Relaxed structures: Ti3GeN2

Biaxial strain was applied to Ti3GeN2 in the (11-20) plane. Positive strain is tensile. Indices refer to the conventional cell of the ordered crystal (P63/mmc). The atoms and the rest of the lattice relaxed, so that the only stress is the imposed one.

Ti3GeN2 (P63/mmc), relaxed in PBEsol (VASP):
{"group": "P6_3/mmc", "cell": {"a": 2.978, "c": 17.788}, "sites": [["Ge", "2b", 0, 0, 0.25], ["N", "4f", "1/3", "2/3", 0.5687], ["Ti", "2a", 0, 0, 0], ["Ti", "4f", "1/3", "2/3", 0.1338]]}

Ti3GeN2 (P63/mmc), -0.75% biaxial strain in the (11-20) plane, relaxed in r2SCAN (VASP):
{"group": "Cmcm", "cell": {"a": 3.02, "b": 5.163, "c": 17.745}, "sites": [["Ge", "4c", 0, 0.0032, 0.25], ["N", "8f", 0, 0.3338, 0.0688], ["Ti", "4a", 0, 0, 0], ["Ti", "8f", 0, 0.332, 0.6347]]}

Ti3GeN2 (P63/mmc), -0.75% biaxial strain in the (11-20) plane, relaxed in PBEsol (VASP):
{"group": "Cmcm", "cell": {"a": 2.995, "b": 5.12, "c": 17.651}, "sites": [["Ge", "4c", 0, 0.0031, 0.25], ["N", "8f", 0, 0.3338, 0.0689], ["Ti", "4a", 0, 0, 0], ["Ti", "8f", 0, 0.3318, 0.6341]]}

Ti3GeN2 (P63/mmc), -1.5% biaxial strain in the (11-20) plane, relaxed in r2SCAN (VASP):
{"group": "Cmcm", "cell": {"a": 3.037, "b": 5.124, "c": 17.611}, "sites": [["Ge", "4c", 0, 0.0057, 0.25], ["N", "8f", 0, 0.3341, 0.069], ["Ti", "4a", 0, 0, 0], ["Ti", "8f", 0, 0.3308, 0.635]]}

Ti3GeN2 (P63/mmc), -1.5% biaxial strain in the (11-20) plane, relaxed in PBEsol (VASP):
{"group": "Cmcm", "cell": {"a": 3.012, "b": 5.081, "c": 17.518}, "sites": [["Ge", "4c", 0, 0.0061, 0.25], ["N", "8f", 0, 0.3344, 0.0691], ["Ti", "4a", 0, 0, 0], ["Ti", "8f", 0, 0.3303, 0.6343]]}

Ti3GeN2 (P63/mmc), -2.25% biaxial strain in the (11-20) plane, relaxed in r2SCAN (VASP):
{"group": "Cmcm", "cell": {"a": 3.057, "b": 5.085, "c": 17.476}, "sites": [["Ge", "4c", 0, 0.0093, 0.25], ["N", "8f", 0, 0.3347, 0.0692], ["Ti", "4a", 0, 0, 0], ["Ti", "8f", 0, 0.3291, 0.6352]]}

Ti3GeN2 (P63/mmc), -2.25% biaxial strain in the (11-20) plane, relaxed in PBEsol (VASP):
{"group": "Cmcm", "cell": {"a": 3.032, "b": 5.043, "c": 17.385}, "sites": [["Ge", "4c", 0, 0.0102, 0.25], ["N", "8f", 0, 0.3351, 0.0693], ["Ti", "4a", 0, 0, 0], ["Ti", "8f", 0, 0.3281, 0.6346]]}

Ti3GeN2 (P63/mmc), -2.25% biaxial strain in the (11-20) plane, other dimensions held, relaxed in r2SCAN (VASP):
{"group": "Cmcm", "cell": {"a": 3.004, "b": 5.085, "c": 17.476}, "sites": [["Ge", "4c", 0, 0.0058, 0.25], ["N", "8f", 0, 0.3342, 0.0691], ["Ti", "4a", 0, 0, 0], ["Ti", "8f", 0, 0.3308, 0.6355]]}

Ti3GeN2 (P63/mmc), -2.25% biaxial strain in the (11-20) plane, other dimensions held, relaxed in PBEsol (VASP):
{"group": "Cmcm", "cell": {"a": 2.978, "b": 5.043, "c": 17.385}, "sites": [["Ge", "4c", 0, 0.006, 0.25], ["N", "8f", 0, 0.3344, 0.0692], ["Ti", "4a", 0, 0, 0], ["Ti", "8f", 0, 0.3304, 0.6349]]}
